Relaxed structures: WMoSi4

The outermost plane of Si on both faces of a (100) film of WMoSi4 was replaced by Al, Ge or As. The film has 12 atoms in its cell. They relaxed, at the in-plane lattice that an earlier step gave it.

A (100) film of WMoSi4, about 8 Å thick ({001} on the underlying tetragonal axes), relaxed in PBEsol (GPAW):
12
Lattice="6.4006 0 0 0 3.2007 0 0 0 19.5023" pbc="T T F"
Si 0.004 0 6.593
Si 3.196 0 6.59
Mo 1.602 1.6 7.822
W 4.799 1.6 7.83
Si 0.003 0 9.121
Si 3.197 0 9.119
Si 1.603 1.6 10.383
Si 4.797 1.6 10.381
W 0.001 0 11.672
Mo 3.198 0 11.681
Si 1.604 1.6 12.913
Si 4.796 1.6 12.909

A (100) film of WMoSi4, about 8 Å thick ({001} on the underlying tetragonal axes), with Al for the outermost Si, relaxed in PBEsol (GPAW):
12
Lattice="6.4006 0 0 0 3.2007 0 0 0 19.3232" pbc="T T F"
Al 0.02 0 6.367
Al 3.18 0 6.365
Mo 1.601 1.6 7.75
W 4.801 1.6 7.751
Si 0.012 0 8.992
Si 3.188 0 8.989
Si 1.612 1.6 10.334
Si 4.788 1.6 10.331
Mo 3.199 0 11.574
W 6.4 0 11.572
Al 1.62 1.6 12.958
Al 4.78 1.6 12.957

A (100) film of WMoSi4, about 8 Å thick ({001} on the underlying tetragonal axes), with Ge for the outermost Si, relaxed in PBEsol (GPAW):
12
Lattice="6.4006 0 0 0 3.2007 0 0 0 19.3232" pbc="T T F"
Ge 0.005 0 6.325
Ge 3.194 0 6.314
Mo 1.604 1.6 7.748
W 4.797 1.6 7.764
Si 0.01 0 8.996
Si 3.19 0 8.995
Si 1.61 1.6 10.328
Si 4.79 1.6 10.327
W 0.003 0 11.559
Mo 3.196 0 11.575
Ge 1.606 1.6 13.009
Ge 4.795 1.6 12.999

A (100) film of WMoSi4, about 8 Å thick ({001} on the underlying tetragonal axes), with As for the outermost Si, relaxed in PBEsol (GPAW):
12
Lattice="6.4006 0 0 0 3.2007 0 0 0 19.3232" pbc="T T F"
As 3.221 0 6.278
As 6.38 0 6.277
Mo 1.599 1.6 7.739
W 4.802 1.6 7.723
Si 0.008 0 9.011
Si 3.192 0 9.008
Si 1.608 1.6 10.315
Si 4.792 1.6 10.312
Mo 3.201 0 11.585
W 6.399 0 11.6
As 1.579 1.6 13.045
As 4.821 1.6 13.047
